Relaxed structures: TiTaSi2

In TiTaSi2, one Ta atom in 9 was replaced by Nb, Mo or Hf. All runs used one cell of 36 atoms, in which the atoms and the lattice relaxed.

TiTaSi2 (P-6m2), relaxed in r2SCAN:
{"group": "P-6m2", "cell": {"a": 2.928, "c": 8.267}, "sites": [["Si", "2h", "1/3", "2/3", 0.2539], ["Ta", "1e", "2/3", "1/3", 0], ["Ti", "1f", "2/3", "1/3", 0.5]]}

Nb substituting for Ta in TiTaSi2 (P-6m2), 1 in 9, relaxed in r2SCAN (doubtful: the cells may differ in a second way, such as a distortion that only some of them made, so their differences needn't come from the stated change):
{"group": "Amm2", "cell": {"a": 8.268, "b": 8.688, "c": 15.398}, "sites": [["Nb", "2a", 0, 0, 0.322], ["Si", "4c", 0.2535, 0, 0.2119], ["Si", "4c", 0.2537, 0, 0.5451], ["Si", "4c", 0.2541, 0, 0.8786], ["Si", "8f", 0.2536, 0.1669, 0.3787], ["Si", "8f", 0.2538, 0.1671, 0.712], ["Si", "8f", 0.2541, 0.1667, 0.0452], ["Ta", "2a", 0, 0, 0.6553], ["Ta", "2a", 0, 0, 0.9887], ["Ta", "4d", 0, 0.1662, 0.822], ["Ta", "4d", 0, 0.1668, 0.1551], ["Ta", "4d", 0, 0.167, 0.4887], ["Ti", "2b", 0.5, 0, 0.3219], ["Ti", "2b", 0.5, 0, 0.6552], ["Ti", "2b", 0.5, 0, 0.9885], ["Ti", "4e", 0.5, 0.1666, 0.1552], ["Ti", "4e", 0.5, 0.1666, 0.4885], ["Ti", "4e", 0.5, 0.1667, 0.8218]]}

Nb substituting for Ta in TiTaSi2 (P-6m2), 1 in 9, relaxed in PBEsol (doubtful: the cells may differ in a second way, such as a distortion that only some of them made, so their differences needn't come from the stated change):
{"group": "Amm2", "cell": {"a": 8.258, "b": 8.655, "c": 15.245}, "sites": [["Nb", "2a", 0, 0, 0.3221], ["Si", "4c", 0.254, 0, 0.2119], ["Si", "4c", 0.2543, 0, 0.545], ["Si", "4c", 0.2547, 0, 0.8785], ["Si", "8f", 0.254, 0.1666, 0.3785], ["Si", "8f", 0.2544, 0.167, 0.7118], ["Si", "8f", 0.2546, 0.1667, 0.0451], ["Ta", "2a", 0, 0, 0.6554], ["Ta", "2a", 0, 0, 0.9888], ["Ta", "4d", 0, 0.1662, 0.8221], ["Ta", "4d", 0, 0.1668, 0.1552], ["Ta", "4d", 0, 0.167, 0.4889], ["Ti", "2b", 0.5, 0, 0.322], ["Ti", "2b", 0.5, 0, 0.6553], ["Ti", "2b", 0.5, 0, 0.9887], ["Ti", "4e", 0.5, 0.1665, 0.1554], ["Ti", "4e", 0.5, 0.1666, 0.4886], ["Ti", "4e", 0.5, 0.1668, 0.822]]}

Mo substituting for Ta in TiTaSi2 (P-6m2), 1 in 9, relaxed in r2SCAN (doubtful: the cells may differ in a second way, such as a distortion that only some of them made, so their differences needn't come from the stated change):
{"group": "Amm2", "cell": {"a": 8.217, "b": 8.636, "c": 15.511}, "sites": [["Mo", "2a", 0, 0, 0.3222], ["Si", "4c", 0.2493, 0, 0.2162], ["Si", "4c", 0.2532, 0, 0.5453], ["Si", "4c", 0.2541, 0, 0.8792], ["Si", "8f", 0.2502, 0.1625, 0.3775], ["Si", "8f", 0.2539, 0.1668, 0.7115], ["Si", "8f", 0.2539, 0.1667, 0.0456], ["Ta", "2a", 0, 0, 0.655], ["Ta", "2a", 0, 0, 0.9885], ["Ta", "4d", 0, 0.1656, 0.1553], ["Ta", "4d", 0, 0.1668, 0.4878], ["Ta", "4d", 0, 0.1676, 0.8217], ["Ti", "2b", 0.5, 0, 0.3217], ["Ti", "2b", 0.5, 0, 0.6545], ["Ti", "2b", 0.5, 0, 0.9885], ["Ti", "4e", 0.5, 0.165, 0.1558], ["Ti", "4e", 0.5, 0.166, 0.4871], ["Ti", "4e", 0.5, 0.1684, 0.8215]]}

Mo substituting for Ta in TiTaSi2 (P-6m2), 1 in 9, relaxed in PBEsol (doubtful: the cells may differ in a second way, such as a distortion that only some of them made, so their differences needn't come from the stated change):
{"group": "Amm2", "cell": {"a": 8.21, "b": 8.689, "c": 15.2}, "sites": [["Mo", "2a", 0, 0, 0.3224], ["Si", "4c", 0.2506, 0, 0.2146], ["Si", "4c", 0.2543, 0, 0.5451], ["Si", "4c", 0.2546, 0, 0.8786], ["Si", "8f", 0.2508, 0.1627, 0.3769], ["Si", "8f", 0.2545, 0.1663, 0.7113], ["Si", "8f", 0.2545, 0.1664, 0.0449], ["Ta", "2a", 0, 0, 0.6556], ["Ta", "2a", 0, 0, 0.989], ["Ta", "4d", 0, 0.166, 0.1559], ["Ta", "4d", 0, 0.1667, 0.4884], ["Ta", "4d", 0, 0.1673, 0.8224], ["Ti", "2b", 0.5, 0, 0.3223], ["Ti", "2b", 0.5, 0, 0.6554], ["Ti", "2b", 0.5, 0, 0.9889], ["Ti", "4e", 0.5, 0.1653, 0.1563], ["Ti", "4e", 0.5, 0.1662, 0.4879], ["Ti", "4e", 0.5, 0.1684, 0.8224]]}

Hf substituting for Ta in TiTaSi2 (P-6m2), 1 in 9, relaxed in r2SCAN:
{"group": "P-6m2", "cell": {"a": 8.794, "c": 8.305}, "sites": [["Hf", "1a", 0, 0, 0], ["Si", "6n", 0.2211, 0.4423, 0.2533], ["Si", "6n", 0.227, 0.1135, 0.2571], ["Si", "6n", 0.5552, 0.1104, 0.2538], ["Ta", "1c", "1/3", "2/3", 0], ["Ta", "1e", "2/3", "1/3", 0], ["Ta", "6l", 0.3343, 0.0003, 0], ["Ti", "1b", 0, 0, 0.5], ["Ti", "1d", "1/3", "2/3", 0.5], ["Ti", "1f", "2/3", "1/3", 0.5], ["Ti", "6m", 0.0003, 0.3352, 0.5]]}

Hf substituting for Ta in TiTaSi2 (P-6m2), 1 in 9, relaxed in PBEsol:
{"group": "P-6m2", "cell": {"a": 8.735, "c": 8.292}, "sites": [["Hf", "1a", 0, 0, 0], ["Si", "6n", 0.2213, 0.4425, 0.2539], ["Si", "6n", 0.2261, 0.1131, 0.2575], ["Si", "6n", 0.5552, 0.1105, 0.2544], ["Ta", "1c", "1/3", "2/3", 0], ["Ta", "1e", "2/3", "1/3", 0], ["Ta", "6l", 0.3343, 0.0003, 0], ["Ti", "1b", 0, 0, 0.5], ["Ti", "1d", "1/3", "2/3", 0.5], ["Ti", "1f", "2/3", "1/3", 0.5], ["Ti", "6m", 0.0003, 0.3351, 0.5]]}
